Crystal record: Ag3Cu2NiSb2 (Amm2)

This crystal was modelled from Ag3Cu2NiSn2 (Amm2; itself made from Cu3Sn by substitution) by replacing Sn by Sb.

How was it computed?
We optimised the atoms and lattice with plane-wave PBEsol in VASP, keeping the symmetry. For comparison we relaxed it with the machine-learned potential PET-OMat-S.

Computing times, on virtual CPUs of a shared server
Method | k-points | One run
PBEsol (VASP) | 8×8×8 | 3 min on 4 CPUs
PET-OMat-S | n/a | under 1 s on 1 CPU
One run is the wall time to compute the 8-atom cell from scratch, at fixed geometry with those k-points, plus any analysis of its bands, orbitals and charges, which differs between methods.

A machine-learned potential finds that this structure, once disturbed, distorts and gains at least 11 meV per atom. The density of states is a broadened average over interpolated bands, and can be 20% or more from the value at the Fermi level itself. The properties listed below are for a state with no moment on Ni.

Where are the atoms?
{"space_group": "Amm2 (No. 38)", "abc_angstrom": [4.407, 5.679, 10.442], "angles": [90, 90, 90], "sites": [["Ni", "2a", 0, 0, 0.8382], ["Cu", "4e", 0.5, 0.2696, 0.418], ["Ag", "4d", 0, 0.2484, 0.0695], ["Ag", "2b", 0.5, 0, 0.1544], ["Sb", "2b", 0.5, 0, 0.6954], ["Sb", "2a", 0, 0, 0.3369]]}

What does the calculation predict?
Property | Method and value
Formation energy (eV/atom) | PBEsol gives 0.082, PET-OMat-S gives 0.095
Volume per atom (Å³) | PBEsol gives 16.33, PET-OMat-S gives 17.38
Density of states at E_F (states/eV per atom) | PBEsol gives 0.36

It has no band gap in PBEsol.

What is known of its stability?
At 0 K, PET-OMat-S finds it unstable against strain. In PBEsol it is unstable against its elements.